Relaxed structures from a DFT study of Re on Si's site in Si2ON2 (Cmc21)

They can include metastable forms and reference structures, such as a clean host or a free molecule. Learned potentials proposed many of the starting structures, and made any amorphous part.

A periodic cell (N32O16ReSi31, charge +3), relaxed in r2SCAN:
80
Lattice="8.8846 -5.5009 0 -8.8846 -5.5009 0 0 -5.5009 -9.712" pbc="T T T"
Si -1.563 -10.19 -9.707
O -0.155 -15.272 -9.475
O 4.475 -12.606 -9.487
O -4.473 -12.519 -9.48
O 0 -9.833 -9.445
N 1.93 -11.696 -8.96
N 6.915 -11.682 -8.957
N -2.489 -8.951 -8.951
N 2.507 -8.967 -8.964
N -2.61 -14.411 -8.942
N 2.575 -14.384 -8.902
N -6.911 -11.703 -8.942
N -1.937 -11.692 -8.946
Si -1.562 -11.842 -7.271
Si 1.557 -11.838 -7.275
Si -2.81 -9.092 -7.271
Si 2.87 -9.108 -7.276
Si -1.605 -6.316 -7.279
Si -5.933 -9.074 -7.158
Si 5.985 -9.065 -7.245
Si 1.56 -6.347 -7.183
O -0.007 -6.651 -7.131
O 0.007 -12.224 -7.047
O -4.392 -9.462 -7.035
O 4.424 -9.434 -6.996
N -2.522 -13.055 -6.519
N 2.541 -13.05 -6.532
N -6.947 -10.307 -6.54
N -1.881 -10.319 -6.52
N 1.902 -10.317 -6.541
N 6.948 -10.305 -6.537
N -2.498 -7.568 -6.529
N 2.525 -7.571 -6.543
Si 1.55 -10.162 -4.871
Si -5.977 -7.413 -4.856
Si -2.858 -7.413 -4.855
Si 2.903 -7.4 -4.867
Si -1.576 -4.667 -4.857
Si -1.558 -10.163 -4.841
Si 6.027 -7.414 -4.843
Si 1.549 -4.66 -4.845
O -4.428 -7.072 -4.584
O 4.454 -7.079 -4.564
O -0.005 -4.322 -4.612
O 0.008 -9.821 -4.541
N -1.915 -11.683 -4.096
N 1.926 -11.693 -4.133
N -6.38 -8.93 -4.122
N -2.512 -8.932 -4.109
N 2.528 -8.934 -4.141
N 6.386 -8.932 -4.102
N -1.925 -6.181 -4.108
N 1.929 -6.188 -4.124
Si -2.906 -9.053 -2.45
Si 2.996 -9.007 -2.523
Si -7.352 -6.449 -2.515
Si 1.527 -6.35 -2.458
Si 2.862 -3.632 -2.459
Si -1.576 -6.343 -2.434
Si 7.279 -6.309 -2.426
Si -2.807 -3.593 -2.431
O -4.465 -9.405 -2.161
O -0.013 -6.724 -2.175
O -0.008 -12.029 -2.09
O 4.488 -9.412 -2.147
N 2.052 -10.355 -1.758
N -2.015 -10.311 -1.676
N -6.427 -7.611 -1.69
N -2.533 -7.558 -1.673
N 2.47 -7.606 -1.674
N 6.421 -7.585 -1.671
N 1.93 -4.856 -1.686
N -1.907 -4.832 -1.67
Si 2.932 -2.037 -0.057
Si -2.885 -7.386 -0.003
Si 2.918 -7.311 -0.045
Si 1.541 -4.688 -0.017
Si 7.074 -4.675 -0.008
Re -7.317 -4.633 -0.038
Si -2.832 -1.962 -0.006

A periodic cell (N32O16ReSi31, charge +1, atomic moments summing to 1.8 μB), relaxed in r2SCAN:
80
Lattice="8.8846 -5.5009 0 -8.8846 -5.5009 0 0 -5.5009 -9.712" pbc="T T T"
Si -1.563 -10.195 -9.706
Si 7.085 -10.141 -9.703
O -4.499 -12.491 -9.517
O 4.509 -12.516 -9.527
O -0.282 -15.034 -9.412
O 0.008 -9.871 -9.445
N -1.956 -11.703 -8.954
N 1.962 -11.698 -8.959
N 6.962 -11.675 -8.955
N 2.523 -8.961 -8.964
N -2.487 -8.943 -8.952
N 6.154 -8.932 -8.952
N 1.894 -6.259 -8.953
N 2.685 -14.374 -8.906
Si -1.558 -11.851 -7.285
Si 1.575 -11.856 -7.286
Si -2.811 -9.087 -7.268
Si 2.849 -9.099 -7.276
Si -1.578 -6.308 -7.274
Si 1.568 -6.345 -7.251
Si -5.922 -9.087 -7.211
Si 5.946 -9.069 -7.249
O 0.01 -12.23 -7.069
O -4.372 -9.445 -6.959
O -0.006 -6.622 -7.013
O 4.398 -9.428 -6.932
N -2.517 -13.062 -6.525
N 2.54 -13.071 -6.529
N -6.914 -10.324 -6.545
N -1.87 -10.323 -6.532
N 1.899 -10.331 -6.544
N 6.921 -10.302 -6.537
N -2.485 -7.563 -6.531
N 2.498 -7.579 -6.532
Si 1.574 -10.183 -4.864
Si -5.993 -7.438 -4.858
Si -2.859 -7.42 -4.857
Si 2.892 -7.426 -4.867
Si -1.571 -4.671 -4.865
Si 1.572 -4.689 -4.865
Si -1.545 -10.171 -4.85
Si 6.028 -7.414 -4.847
O 0.019 -9.836 -4.556
O -4.431 -7.104 -4.592
O 4.455 -7.087 -4.593
O 0.006 -4.357 -4.64
N -1.923 -11.68 -4.096
N 1.929 -11.716 -4.14
N -6.384 -8.953 -4.12
N -2.49 -8.934 -4.11
N 2.54 -8.95 -4.135
N 6.412 -8.926 -4.102
N -1.94 -6.178 -4.103
N 1.944 -6.203 -4.109
Si -2.901 -9.069 -2.45
Si 2.952 -9.07 -2.484
Si -7.306 -6.392 -2.483
Si 1.555 -6.365 -2.44
Si -1.575 -6.347 -2.43
Si 7.31 -6.31 -2.422
Si -2.808 -3.581 -2.43
Si 2.852 -3.624 -2.449
O -4.463 -9.416 -2.2
O 4.5 -9.378 -2.176
O -0.008 -6.714 -2.189
O 0.009 -12.052 -2.138
N 2.066 -10.383 -1.786
N -2.02 -10.323 -1.668
N -6.43 -7.625 -1.692
N -2.527 -7.571 -1.673
N 2.486 -7.615 -1.664
N 6.454 -7.586 -1.667
N 1.936 -4.861 -1.679
N -1.913 -4.834 -1.67
Re 1.452 -10.053 -0.017
Si -2.937 -7.394 -0.007
Si 2.951 -7.354 -0.023
Si 1.573 -4.693 -0.005
Si 2.859 -1.966 -0.035
Si -2.816 -1.935 -0.006

A periodic cell (N32O16ReSi31, charge -1), relaxed in r2SCAN:
80
Lattice="8.8846 -5.5009 0 -8.8846 -5.5009 0 0 -5.5009 -9.712" pbc="T T T"
Si -1.565 -10.177 -9.71
Si 7.118 -10.08 -9.672
O 4.521 -12.422 -9.575
O -4.539 -12.469 -9.527
Re -7.543 -10.086 -9.53
O 0.017 -9.889 -9.453
O -0.373 -14.881 -9.23
N -1.991 -11.685 -8.964
N 1.947 -11.742 -8.976
N 6.977 -11.646 -8.957
N 2.59 -9.048 -8.984
N -6.096 -8.865 -8.953
N -2.482 -8.909 -8.959
N 6.052 -8.931 -8.967
N 1.762 -6.473 -9.014
Si 1.547 -6.348 -7.352
Si 1.578 -11.89 -7.301
Si -1.571 -11.838 -7.299
Si -5.937 -9.114 -7.294
Si -2.832 -9.067 -7.275
Si 2.83 -9.114 -7.278
Si 5.913 -9.055 -7.259
Si -1.568 -6.283 -7.278
O -0.007 -12.209 -7.084
O -4.372 -9.433 -6.94
O 4.383 -9.414 -6.883
O -0.022 -6.599 -6.942
N -6.861 -10.374 -6.551
N 2.498 -13.118 -6.528
N -2.527 -13.047 -6.533
N 1.911 -10.372 -6.543
N -1.88 -10.308 -6.543
N 6.893 -10.283 -6.54
N 2.445 -7.612 -6.535
N -2.49 -7.543 -6.539
Si -1.54 -10.164 -4.861
Si 1.597 -10.226 -4.851
Si -6.021 -7.478 -4.865
Si 2.86 -7.475 -4.877
Si -2.867 -7.413 -4.867
Si 6.012 -7.4 -4.851
Si -1.569 -4.657 -4.877
Si 1.591 -4.737 -4.897
O 0.017 -4.38 -4.677
O 0.028 -9.868 -4.589
O -4.444 -7.144 -4.616
O 4.433 -7.107 -4.623
N -1.954 -11.656 -4.094
N 1.94 -11.749 -4.126
N -6.377 -9.003 -4.134
N 2.536 -8.987 -4.112
N -2.458 -8.913 -4.109
N 6.439 -8.9 -4.104
N -1.966 -6.159 -4.104
N 1.925 -6.24 -4.116
Si 2.86 -3.662 -2.467
Si -2.882 -9.075 -2.449
Si 2.909 -9.144 -2.418
Si -7.258 -6.361 -2.427
Si 1.562 -6.4 -2.446
Si -1.587 -6.337 -2.431
Si 7.35 -6.295 -2.422
Si -2.811 -3.553 -2.432
O 0.028 -12.122 -2.214
O -4.441 -9.47 -2.241
O 4.511 -9.343 -2.202
O -0.021 -6.711 -2.203
N 2.111 -10.435 -1.705
N -1.961 -10.297 -1.656
N -6.403 -7.682 -1.721
N -2.556 -7.556 -1.677
N 2.513 -7.61 -1.695
N 6.472 -7.563 -1.669
N 1.938 -4.892 -1.69
N -1.911 -4.816 -1.675
Si 2.826 -2.013 -0.053
Si -2.988 -7.383 -0.009
Si 2.97 -7.395 -0.046
Si 1.592 -4.735 -0.009
Si -2.819 -1.889 -0.014

A periodic cell (N32O16ReSi31, charge -1, atomic moments summing to 1.8 μB), relaxed in r2SCAN:
80
Lattice="8.8846 -5.5009 0 -8.8846 -5.5009 0 0 -5.5009 -9.712" pbc="T T T"
Si -2.876 -12.944 -9.696
Si 2.865 -12.943 -9.697
Si -1.574 -10.171 -9.701
Si -2.846 -7.373 -9.695
O -4.452 -12.605 -9.477
O 4.444 -12.618 -9.477
O 0.01 -9.863 -9.489
N 1.941 -11.699 -8.953
N 6.95 -11.624 -8.952
N 2.536 -8.991 -8.965
N 1.909 -6.289 -8.97
N -2.571 -14.462 -8.938
N 2.452 -14.371 -8.867
N -1.97 -11.674 -8.943
N -2.471 -8.907 -8.948
Si 1.572 -11.875 -7.285
Si -1.577 -11.842 -7.28
Si -6.011 -9.112 -7.257
Si -2.857 -9.074 -7.282
Si 2.863 -9.117 -7.284
Si 5.992 -9.095 -7.278
Si 1.566 -6.367 -7.313
Si -1.572 -6.314 -7.294
O -0.006 -12.182 -7.034
O -4.427 -9.421 -7.036
O 4.428 -9.425 -6.972
O -0.009 -6.656 -7.003
N -2.506 -13.078 -6.521
N 2.5 -13.104 -6.508
N -6.92 -10.372 -6.518
N 1.938 -10.362 -6.534
N -1.932 -10.322 -6.525
N 6.94 -10.315 -6.512
N -2.497 -7.564 -6.524
N 2.477 -7.614 -6.53
Si -1.566 -10.186 -4.851
Si 1.58 -10.231 -4.86
Si -6 -7.482 -4.856
Si 2.864 -7.469 -4.868
Si 6.011 -7.431 -4.85
Si 1.58 -4.728 -4.854
Si -2.858 -7.43 -4.849
Si -1.57 -4.677 -4.844
O 0.013 -9.892 -4.601
O -4.436 -7.135 -4.595
O 4.433 -7.125 -4.614
O 0.011 -4.373 -4.605
N 1.927 -11.765 -4.145
N -1.965 -11.685 -4.093
N -6.357 -9 -4.103
N 2.515 -8.986 -4.12
N -2.466 -8.932 -4.096
N 6.397 -8.933 -4.082
N -1.959 -6.179 -4.086
N 1.94 -6.238 -4.096
Si -7.318 -6.458 -2.479
Si -2.823 -9.099 -2.414
Si 2.863 -9.134 -2.443
Si 1.571 -6.381 -2.424
Si -1.587 -6.332 -2.412
Si 7.318 -6.338 -2.419
Si 2.914 -3.654 -2.432
Si -2.875 -3.576 -2.409
O -4.396 -9.471 -2.197
O 4.439 -9.432 -2.177
O -0.011 -6.638 -2.204
O -0.008 -1.282 -2.245
N 1.932 -10.44 -1.813
N -1.864 -10.319 -1.679
N -6.369 -7.652 -1.692
N -2.517 -7.571 -1.668
N 2.482 -7.632 -1.668
N 6.373 -7.563 -1.663
N 1.977 -4.88 -1.671
N -1.953 -4.819 -1.659
Re 1.115 -10.052 -0.082
O -0.237 -8.685 -0.099
Si -1.375 -10.029 0
Si 1.584 -4.703 -0.003
Si 2.866 -1.96 -0.009

A periodic cell (N32O16ReSi31, charge -3), relaxed in r2SCAN:
80
Lattice="8.8846 -5.5009 0 -8.8846 -5.5009 0 0 -5.5009 -9.712" pbc="T T T"
Si -2.838 -12.987 -9.707
Si 2.936 -12.898 -9.702
Si -1.539 -10.217 -9.696
Si 1.621 -10.144 -9.697
Si -2.854 -7.465 -9.688
Si 2.895 -7.385 -9.694
Si 7.339 -10.23 -9.626
O -4.384 -12.589 -9.515
O 4.509 -12.539 -9.378
O 0.026 -9.847 -9.444
O -0.131 -15.305 -9.063
N 2.538 -14.358 -8.982
N -6.858 -11.689 -8.963
N -1.889 -11.746 -8.955
N 6.267 -9.012 -8.953
N 1.986 -11.646 -8.946
N -2.496 -8.997 -8.946
N 2.566 -8.939 -8.935
N -1.906 -6.275 -8.921
Si -6.038 -9.056 -7.355
Si 1.619 -6.273 -7.363
Si -1.542 -11.866 -7.279
Si 1.622 -11.81 -7.274
Si -2.882 -9.112 -7.273
Si 2.881 -9.052 -7.253
Si 6.016 -9.125 -7.269
Si -1.512 -6.373 -7.267
O 0.036 -12.112 -7.029
O -4.45 -9.371 -7.014
O 0.053 -6.648 -6.988
O 4.451 -9.382 -6.947
N -2.432 -13.126 -6.521
N 2.508 -13.054 -6.501
N -1.995 -10.381 -6.526
N 6.918 -10.381 -6.503
N -6.904 -10.296 -6.531
N 2.003 -10.318 -6.495
N -2.431 -7.627 -6.498
N 2.499 -7.549 -6.514
Si -1.563 -10.219 -4.864
Si 6.04 -7.465 -4.854
Si -1.531 -4.713 -4.852
Si 1.628 -4.663 -4.875
Si 1.615 -10.18 -4.805
O 0.01 -9.911 -4.771
Si -2.829 -7.464 -4.831
Si -6.01 -7.399 -4.823
Si 2.873 -7.436 -4.846
O 4.47 -7.15 -4.648
O -4.401 -7.121 -4.612
O 0.037 -4.376 -4.636
N -1.987 -11.695 -4.09
N -2.446 -8.971 -4.076
N 6.454 -8.963 -4.092
N -6.358 -8.924 -4.091
N 2.501 -8.913 -4.062
N -1.889 -6.225 -4.076
N 2.01 -6.149 -4.099
N 1.976 -11.671 -4.036
Si -2.793 -9.154 -2.395
Si -1.48 -6.379 -2.405
Si 7.33 -6.424 -2.424
Si 1.694 -6.279 -2.415
Si -2.826 -3.633 -2.422
Si 2.914 -3.546 -2.418
O -0.054 -1.516 -2.446
O 4.507 -9.459 -2.257
Si 2.899 -9.068 -2.323
Si -7.403 -6.348 -2.295
O -4.391 -9.397 -2.204
O 0.105 -6.577 -2.167
N 0.412 -9.372 -2.064
N -6.336 -7.583 -1.654
N -2.379 -7.643 -1.651
N 2.768 -7.379 -1.713
N -1.905 -4.876 -1.656
N 1.97 -4.757 -1.659
N -1.976 -10.448 -1.603
N 6.386 -7.639 -1.645
Re 1.412 -10.031 -0.851

A periodic cell (N32O16ReSi31, charge -2, atomic moments summing to 0.9 μB), relaxed in r2SCAN:
80
Lattice="8.8846 -5.5009 0 -8.8846 -5.5009 0 0 -5.5009 -9.712" pbc="T T T"
Si -2.851 -12.965 -9.695
Si 2.936 -12.885 -9.708
Si -1.538 -10.209 -9.691
Si 1.615 -10.152 -9.71
Si -2.849 -7.459 -9.685
Si 2.896 -7.408 -9.708
Si 7.308 -10.21 -9.604
O -4.402 -12.568 -9.492
O 4.505 -12.538 -9.404
O 0.03 -9.844 -9.449
O -0.125 -15.322 -9.069
N 2.543 -14.364 -9.008
N -6.931 -11.72 -9.015
N 1.979 -11.651 -8.955
N 2.571 -8.95 -8.951
N -1.897 -11.732 -8.946
N -2.491 -8.985 -8.941
N 6.268 -8.987 -8.935
N -1.925 -6.256 -8.911
Si -6.038 -9.067 -7.368
Si 1.591 -6.289 -7.375
Si -1.547 -11.86 -7.271
Si 1.613 -11.814 -7.283
Si -2.882 -9.111 -7.269
Si 2.884 -9.057 -7.266
Si 6.013 -9.112 -7.251
Si -1.53 -6.369 -7.258
O 0.032 -12.112 -7.028
O -4.455 -9.379 -7.039
O 0.037 -6.659 -6.995
O 4.447 -9.38 -6.943
N -6.914 -10.309 -6.559
N -2.434 -13.115 -6.506
N 2.508 -13.063 -6.522
N -1.993 -10.374 -6.513
N 6.917 -10.373 -6.498
N 2.001 -10.321 -6.509
N -2.443 -7.624 -6.494
N 2.498 -7.548 -6.535
Si -1.558 -10.213 -4.854
Si 2.88 -7.434 -4.861
Si 1.622 -4.672 -4.896
Si 1.617 -10.178 -4.827
Si -2.825 -7.462 -4.827
Si 6.048 -7.456 -4.839
Si -5.994 -7.417 -4.848
Si -1.532 -4.708 -4.847
O 0.018 -9.911 -4.749
O -4.4 -7.129 -4.612
O 4.472 -7.148 -4.639
O 0.039 -4.375 -4.639
N -1.962 -11.695 -4.07
N 1.999 -11.672 -4.053
N -2.435 -8.964 -4.064
N 6.46 -8.955 -4.083
N -6.355 -8.936 -4.111
N 2.504 -8.919 -4.068
N -1.897 -6.217 -4.072
N 2.003 -6.158 -4.112
Si -2.799 -9.143 -2.388
Si -1.496 -6.374 -2.402
Si 7.334 -6.393 -2.401
Si 1.666 -6.293 -2.433
Si -2.81 -3.624 -2.417
Si 2.923 -3.575 -2.44
Si 2.927 -9.061 -2.35
Si -7.317 -6.363 -2.35
O -0.012 -1.392 -2.326
O 4.515 -9.456 -2.244
O -4.39 -9.429 -2.209
O 0.088 -6.611 -2.175
N 0.446 -9.439 -2.011
N -6.307 -7.596 -1.677
N 2.714 -7.421 -1.71
N -1.899 -4.868 -1.651
N 1.967 -4.776 -1.675
N -1.966 -10.419 -1.585
N -2.406 -7.629 -1.642
N 6.405 -7.628 -1.641
Re 1.425 -10.055 -0.759

A periodic cell (N32O16ReSi31, atomic moments summing to 0.9 μB), relaxed in r2SCAN:
80
Lattice="8.8846 -5.5009 0 -8.8846 -5.5009 0 0 -5.5009 -9.712" pbc="T T T"
Re 1.376 -15.535 -9.608
O -0.356 -14.892 -9.476
O -4.497 -12.493 -9.541
O 4.528 -12.46 -9.528
O 0.011 -9.887 -9.452
N -1.962 -11.71 -8.965
N 1.965 -11.72 -8.961
N 6.995 -11.668 -8.972
N 2.547 -8.993 -8.967
N -2.486 -8.938 -8.958
N 6.1 -8.948 -8.965
N 1.896 -6.321 -8.96
N -6.119 -8.87 -8.904
Si -1.561 -11.858 -7.297
Si 1.578 -11.871 -7.289
Si -2.812 -9.084 -7.273
Si 2.84 -9.111 -7.272
Si 5.929 -9.077 -7.262
Si 1.573 -6.361 -7.287
Si -1.563 -6.303 -7.287
Si -5.911 -9.084 -7.222
O 0.005 -12.236 -7.075
O -0.004 -6.621 -6.987
O -4.36 -9.438 -6.92
O 4.391 -9.434 -6.908
N -6.902 -10.337 -6.56
N -2.523 -13.068 -6.538
N 2.528 -13.081 -6.515
N -1.868 -10.327 -6.545
N 1.899 -10.35 -6.537
N 6.915 -10.301 -6.548
N -2.482 -7.557 -6.542
N 2.479 -7.602 -6.522
Si -1.548 -10.182 -4.861
Si 1.577 -10.202 -4.851
Si 2.874 -7.452 -4.859
Si -2.863 -7.423 -4.868
Si 6.013 -7.425 -4.858
Si -1.575 -4.675 -4.874
Si 1.575 -4.706 -4.882
Si -6.008 -7.448 -4.846
O 0.004 -4.367 -4.66
O 0.013 -9.858 -4.569
O -4.436 -7.122 -4.595
O 4.442 -7.101 -4.61
N -1.943 -11.687 -4.111
N 1.93 -11.726 -4.121
N -6.391 -8.971 -4.123
N 2.525 -8.965 -4.117
N -2.486 -8.937 -4.125
N 6.402 -8.934 -4.108
N -1.945 -6.182 -4.109
N 1.938 -6.212 -4.112
Si -2.901 -9.082 -2.465
Si 2.844 -3.63 -2.453
Si 2.897 -9.112 -2.438
Si -7.313 -6.375 -2.444
Si -1.571 -6.355 -2.436
Si 1.571 -6.376 -2.437
Si 7.305 -6.331 -2.436
Si -2.842 -3.595 -2.434
O -0.01 -12.133 -2.182
O -4.465 -9.424 -2.225
O 4.474 -9.41 -2.184
O -0.003 -6.709 -2.2
N 1.994 -10.384 -1.751
N -2.031 -10.343 -1.687
N -6.428 -7.641 -1.697
N -2.521 -7.585 -1.684
N 2.519 -7.6 -1.674
N 6.43 -7.597 -1.679
N 1.937 -4.87 -1.679
N -1.923 -4.841 -1.677
Si -2.945 -7.405 -0.019
Si 2.975 -7.381 -0.022
Si -1.565 -4.697 -0.002
Si 1.585 -4.713 -0.002
Si 7.086 -4.621 -0.009
Si 2.855 -1.976 -0.039
Si -2.814 -1.921 -0.013

A periodic cell (N32O16ReSi31, charge +2, atomic moments summing to 0.9 μB), relaxed in r2SCAN:
80
Lattice="8.8846 -5.5009 0 -8.8846 -5.5009 0 0 -5.5009 -9.712" pbc="T T T"
Si -1.559 -10.191 -9.708
Re -7.367 -10.095 -9.707
O -0.203 -15.094 -9.554
O -4.457 -12.512 -9.5
O 4.503 -12.543 -9.502
O 0.009 -9.848 -9.447
N -1.932 -11.699 -8.951
N 1.955 -11.697 -8.956
N 6.965 -11.68 -8.965
N 2.52 -8.959 -8.963
N -2.485 -8.946 -8.951
N 2.64 -14.375 -8.898
N -6.904 -11.722 -8.946
N 6.233 -8.928 -8.947
Si -1.557 -11.847 -7.277
Si 1.569 -11.843 -7.278
Si -2.815 -9.091 -7.271
Si 2.863 -9.104 -7.274
Si 5.971 -9.071 -7.251
Si -1.591 -6.316 -7.28
Si -5.935 -9.072 -7.176
Si 1.564 -6.353 -7.221
O 0.012 -12.223 -7.052
O -0.006 -6.65 -7.081
O -4.389 -9.454 -7.003
O 4.415 -9.433 -6.968
N -2.517 -13.062 -6.524
N 2.538 -13.055 -6.521
N -6.944 -10.313 -6.547
N -1.88 -10.323 -6.527
N 1.902 -10.321 -6.539
N 6.94 -10.306 -6.54
N -2.498 -7.565 -6.534
N 2.514 -7.576 -6.535
Si 1.558 -10.171 -4.865
Si -2.862 -7.419 -4.857
Si 2.893 -7.412 -4.862
Si -1.58 -4.672 -4.86
Si 1.553 -4.671 -4.853
Si -1.557 -10.172 -4.846
Si -5.989 -7.419 -4.847
Si 6.022 -7.422 -4.848
O 0.008 -9.831 -4.55
O -4.432 -7.084 -4.581
O 4.451 -7.083 -4.581
O -0.007 -4.334 -4.62
N -1.921 -11.691 -4.103
N 1.923 -11.699 -4.124
N -6.387 -8.938 -4.118
N -2.509 -8.938 -4.115
N 2.522 -8.938 -4.13
N 6.38 -8.939 -4.102
N -1.931 -6.186 -4.107
N 1.936 -6.19 -4.116
Si -2.903 -9.065 -2.454
Si 2.949 -9.041 -2.491
Si -7.347 -6.42 -2.488
Si 2.856 -3.618 -2.451
Si -1.571 -6.347 -2.434
Si 1.547 -6.35 -2.445
Si 7.28 -6.325 -2.43
Si -2.832 -3.602 -2.429
O -4.466 -9.4 -2.175
O 4.468 -9.425 -2.154
O -0.005 -6.709 -2.182
O -0.017 -12.072 -2.111
N 1.994 -10.356 -1.754
N -2.028 -10.332 -1.681
N -6.42 -7.604 -1.685
N -2.513 -7.574 -1.675
N 2.485 -7.601 -1.665
N 6.415 -7.596 -1.675
N 1.936 -4.85 -1.68
N -1.918 -4.838 -1.669
Si -2.885 -7.397 -0.007
Si 2.948 -7.334 -0.029
Si 1.563 -4.689 -0.008
Si 7.098 -4.659 -0.013
Si 2.924 -1.998 -0.041
Si -2.819 -1.946 -0.007

A periodic cell (N32O16ReSi31, charge -5), relaxed in r2SCAN:
80
Lattice="8.8846 -5.5009 0 -8.8846 -5.5009 0 0 -5.5009 -9.712" pbc="T T T"
Si 2.923 -12.923 -9.687
Si 1.606 -10.162 -9.691
Si 2.917 -7.403 -9.702
O -4.354 -12.714 -9.551
O 0.005 -9.861 -9.502
O 4.497 -12.522 -9.429
N 7.052 -11.748 -9.127
N -2.431 -14.489 -9.012
N -1.905 -11.719 -9.012
N -2.512 -8.964 -9.019
N 2.56 -14.357 -8.905
N -6.715 -11.691 -8.896
N 1.974 -11.659 -8.926
N 2.528 -8.95 -8.926
O 8.654 -10.284 -8.33
Si -1.193 -6.051 -7.542
Si 6.06 -9.117 -7.361
Si -1.565 -11.836 -7.33
Si 1.611 -11.828 -7.254
Si -5.974 -9.053 -7.302
Si 2.894 -9.076 -7.253
Si -2.805 -8.987 -7.317
Si 1.699 -6.296 -7.319
O 0.014 -12.126 -7.053
O 4.478 -9.418 -7.081
O -4.375 -9.307 -6.996
O 0.162 -6.76 -6.904
N -2.495 -13.083 -6.587
N -1.932 -10.32 -6.596
N -2.346 -7.506 -6.622
N 2.492 -13.063 -6.463
N -6.796 -10.326 -6.481
N 1.994 -10.33 -6.464
N 6.889 -10.346 -6.516
N 2.573 -7.584 -6.478
Si -2.791 -7.425 -4.981
Si -1.579 -10.206 -4.909
Si 6.022 -7.475 -4.909
Si -1.542 -4.713 -4.903
Si 1.639 -4.678 -4.859
Si 1.606 -10.203 -4.76
Si 2.865 -7.484 -4.798
Si -5.995 -7.387 -4.795
O -0.001 -9.947 -4.66
O -4.382 -7.114 -4.675
O 0.042 -4.387 -4.671
O 4.459 -7.198 -4.6
N -2 -11.706 -4.184
N -2.466 -8.94 -4.167
N 6.438 -8.966 -4.142
N -6.376 -8.919 -4.079
N -1.891 -6.213 -4.127
N 2.016 -6.165 -4.077
N 1.999 -11.677 -3.981
N 2.432 -8.927 -3.996
Si -2.809 -9.15 -2.473
O 8.799 -6.947 -2.474
Si -1.518 -6.37 -2.462
Si 7.268 -6.403 -2.488
Si -2.912 -3.638 -2.483
Si 1.673 -6.316 -2.399
Si 2.884 -3.554 -2.41
O 4.42 -9.479 -2.336
O -4.42 -9.365 -2.26
Si 2.755 -9.178 -2.205
O 0.071 -6.57 -2.218
Si -7.431 -6.279 -2.209
N -2.081 -10.472 -1.73
N -2.455 -7.607 -1.742
N 6.321 -7.646 -1.736
N 2.71 -7.426 -1.685
N -1.944 -4.861 -1.714
N -6.406 -7.615 -1.635
N 1.972 -4.792 -1.65
N -0.085 -9.206 -1.041
Re 1.474 -10.104 -0.616
Si -2.79 -7.515 -0.059
Si -2.848 -1.91 -0.053
Si -1.204 -10.117 -0.038
Si -1.576 -4.69 -0.045

A periodic cell (N32O16ReSi31, charge -5, atomic moments summing to 1.5 μB), relaxed in r2SCAN:
80
Lattice="8.8846 -5.5009 0 -8.8846 -5.5009 0 0 -5.5009 -9.712" pbc="T T T"
Si 2.906 -12.908 -9.671
Si 1.589 -10.153 -9.691
Si 2.929 -7.424 -9.703
O -4.34 -12.75 -9.565
O -0.011 -9.851 -9.513
O 4.485 -12.5 -9.437
N 7.05 -11.752 -9.14
N -2.418 -14.508 -9.012
N -1.914 -11.718 -9.016
N -2.534 -8.963 -9.028
N 2.567 -14.325 -8.882
N -6.666 -11.69 -8.884
N 1.964 -11.639 -8.919
N 2.507 -8.946 -8.917
O -0.208 -4.837 -8.309
Si -1.193 -6.084 -7.546
Si 6.061 -9.131 -7.369
Si -1.57 -11.838 -7.338
Si -5.977 -9.041 -7.29
Si -2.816 -8.99 -7.324
Si 1.691 -6.288 -7.318
Si 1.602 -11.825 -7.25
Si 2.891 -9.076 -7.249
O 4.475 -9.422 -7.089
O 0.006 -12.118 -7.045
O -4.38 -9.296 -6.976
O 0.165 -6.8 -6.904
N -2.496 -13.091 -6.595
N -1.941 -10.322 -6.606
N -2.35 -7.511 -6.627
N 2.479 -13.056 -6.453
N 6.9 -10.353 -6.526
N -6.802 -10.322 -6.475
N 1.991 -10.326 -6.459
N 2.575 -7.58 -6.482
Si -2.801 -7.421 -4.986
Si -1.586 -10.205 -4.921
Si 6.018 -7.478 -4.92
Si -1.544 -4.713 -4.91
Si 1.638 -4.669 -4.855
Si 1.593 -10.205 -4.76
Si 2.861 -7.467 -4.807
Si -6.003 -7.384 -4.789
O -0.012 -9.931 -4.666
O -4.389 -7.103 -4.674
O 0.039 -4.382 -4.672
O 4.456 -7.2 -4.602
N -2.007 -11.705 -4.197
N -2.476 -8.941 -4.18
N 6.424 -8.971 -4.148
N -6.367 -8.92 -4.071
N -1.9 -6.21 -4.134
N 2.019 -6.154 -4.075
N 1.975 -11.682 -3.99
N 2.416 -8.912 -4.007
Si -2.79 -9.155 -2.482
Si -1.528 -6.361 -2.471
Si 7.28 -6.418 -2.508
Si -2.922 -3.63 -2.487
O -0.112 -1.569 -2.524
Si 1.661 -6.302 -2.402
Si 2.905 -3.561 -2.405
O 4.41 -9.492 -2.318
O -4.396 -9.402 -2.246
Si 2.765 -9.133 -2.246
O 0.062 -6.547 -2.246
Si -7.505 -6.328 -2.218
N -1.946 -10.434 -1.769
N 6.285 -7.623 -1.751
N -2.43 -7.619 -1.748
N 2.679 -7.429 -1.678
N -1.961 -4.856 -1.719
N -6.389 -7.616 -1.639
N 1.975 -4.788 -1.645
N 0.013 -9.036 -0.774
Re 1.515 -10.168 -0.609
Si -2.766 -7.536 -0.062
Si -2.864 -1.901 -0.059
Si -1.145 -10.118 -0.042
Si -1.592 -4.689 -0.048
